Relaxed structures: SnGeO4

In SnGeO4, every Ge atom was replaced by Si or Hf. Each began in the structure of SnGeO4, and the atoms and the lattice relaxed within its symmetry.

SnSiO4 (Cmmm), held on the lattice of SnGeO4, relaxed in r2SCAN (VASP):
{"group": "Cmmm", "cell": {"a": 6.437, "b": 6.551, "c": 3.05}, "sites": [["O", "4h", 0.2181, 0, 0.5], ["O", "4i", 0, 0.3238, 0], ["Si", "2c", 0, 0.5, 0.5], ["Sn", "2a", 0, 0, 0]]}

SnSiO4 (Cmmm), held on the lattice of SnGeO4, relaxed in LDA (GPAW):
{"group": "Cmmm", "cell": {"a": 6.39, "b": 6.492, "c": 3.03}, "sites": [["O", "4h", 0.2164, 0, 0.5], ["O", "4i", 0, 0.3234, 0], ["Si", "2c", 0, 0.5, 0.5], ["Sn", "2a", 0, 0, 0]]}
